Tetragonal Ni2HfGe2 from first principles

Ni2HfGe2 was derived from Ni2ZrGe2 (I4/mmm) by replacing Zr by Hf.

How was it computed?
Structure relaxed by r2SCAN in our DFT code. Relaxed separately: the hybrid HSE06 (our DFT code).

Computing times, on virtual CPUs of a shared AMD EPYC server
Method | k-points | One run
r2SCAN (our DFT code) | 9×9×9 | 40 s on 1 CPU
SCAN (GPAW) | 9×9×9 | not given
HSE06 (our DFT code) | 7×7×7 | 30 s on 4 CPUs
HSE12s+SOC (our DFT code) | 7×7×7 | 2.1 min on 12 CPUs
PBEsol+DMFT (w2dynamics) | 14×14×14 | not given
One run is the wall time to compute the 5-atom cell from scratch, at fixed geometry with those k-points, plus any analysis of its bands, orbitals and charges, which differs between methods. DMFT's k-points and times are for primitive cells, which can have fewer atoms, and one run covers its bands and all the iterations of its loop.

The properties listed below are for a state with no moment on Ni. The plasma energy is the unscreened one, from the bands' slopes on the Fermi surface, which was sampled on a fine grid of its own, and not on the k-mesh. It is not the plasmon's energy, which is shifted by transitions between bands. Among metals that have been measured, Drude fits to optical data mostly come within 10% of such values for simple and noble metals. They are up to about 40% lower for transition metals and their compounds, and lower still for strongly correlated ones. The mean over directions is a root mean square. Spin-orbit coupling can matter with Hf: in tests on metals with 5d elements, it lowered the plasma energy by 5% typically and 17% at most. The resistivity is only the part that phonons cause in a perfect, ordered crystal, by the Boltzmann equation with harmonic phonons and no thermal expansion. In tests, half of 74 compounds measured 1.1 to 2 times r2SCAN's value, or 1.2 to 2.1 times PBEsol's, in part from their defects. A quarter measured more, carbides often several times as much, and a few about a third less than was computed. Spin-orbit coupling is left out, and can matter with Hf: in tests with Ta, W, Re, Ir and Pt, leaving it out put the resistivity 4 to 36% low. The mean over directions is the inverse of the mean conductivity, and is near a polycrystal's value. HSE06 tends to make a metal's bands too wide and its moments too large, so a GGA is often nearer to measurement.

Where are the atoms?
data_Ni2HfGe2
_symmetry_space_group_name_H-M 'I4/mmm'
_symmetry_Int_Tables_number 139
_cell_length_a 3.813
_cell_length_b 3.813
_cell_length_c 9.933
_cell_angle_alpha 90
_cell_angle_beta 90
_cell_angle_gamma 90
loop_
_atom_site_label
_atom_site_fract_x
_atom_site_fract_y
_atom_site_fract_z
Ni1 0 0.5 0.25
Ge1 0 0 0.3795
Hf1 0 0 0

What does the calculation predict?
Property | r2SCAN | HSE06
Formation energy (eV/atom) | −0.477 | −0.542
Volume per atom (Å³) | 14.44 | 14.45
Resistivity from phonons at 300 K (mean over directions), in μΩ cm | 19.7 | n/a
Drude plasma energy (mean over directions), in eV | 5.19 | n/a

It has no band gap in r2SCAN. It has none in HSE06 or HSE12s+SOC either. Dynamical mean-field theory (PBEsol+DMFT in w2dynamics; U = 8.5 eV and J = 0.93 eV on Ni d) describes the paramagnet at 600 K. Such results depend on U and J. The paramagnet is a Fermi liquid. It has a mass enhancement of 1.2 and no large unscreened d moment.

What is known of its stability?
At 0 K, r2SCAN finds no imaginary vibration in a supercell of 320 atoms.